Computed properties of MnFe2Co8Ni (Cmm2)

The starting structure is that of FeCo3 (P4/mmm), with 1/9 of the Co replaced by Ni and 1/3 of the Fe replaced by Mn in one ordered arrangement.

The geometry is from PBE (VASP, 500 eV cutoff) under symmetry constraints. Values from the machine-learned potential SevenNet-l3i5 follow a separate relaxation.

Computing times, on virtual CPUs of a shared server
Method | k-points | One run
PBE (VASP) | 9×9×5 | 3.2 min on 16 CPUs
SevenNet-l3i5 | n/a | 1.1 s on 1 CPU
One run is the wall time to compute the 12-atom cell from scratch, at fixed geometry with those k-points, plus any analysis of its bands, orbitals and charges, which differs between methods.

The density of states is a broadened average over interpolated bands, and can be 20% or more from the value at the Fermi level itself. The formation energy's elemental references include antiferromagnetic fcc Mn. The spins were started parallel, and another order may lie lower.

The crystal is orthorhombic (Cmm2). Its primitive cell in POSCAR format:
MnFe2Co8Ni
1.0
-5.6006 -0.0066 0
4.4758 3.3665 0
0 0 -7.1322
Mn Fe Co Ni
1 2 8 1
Direct
0 0 0.0007
0.6705 0.3295 0.0001
0.3295 0.6705 0.0001
0.1674 0.8326 0.7399
0.667 0.333 0.5001
0.1676 0.8324 0.2606
0.8326 0.1674 0.7399
0.333 0.667 0.5001
0.8324 0.1676 0.2606
0.5 0.5 0.7415
0 0 0.5017
0.5 0.5 0.2547

At 0 K, SevenNet-l3i5 finds no imaginary vibration at the zone centre. In PBE it is unstable against its elements.

Property | PBE | SevenNet-l3i5
Formation energy (eV/atom) | 0.040 | 0.090
Spin moment per atom (μB) | 1.79 | n/a
Volume per atom (Å³) | 11.19 | 11.33
Bulk modulus (GPa) | n/a | 205
Density of states within 0.4 eV of E_F (states/eV per atom) | 1.20 | n/a

It has no band gap in PBE, and the states at the Fermi level are mainly Co d.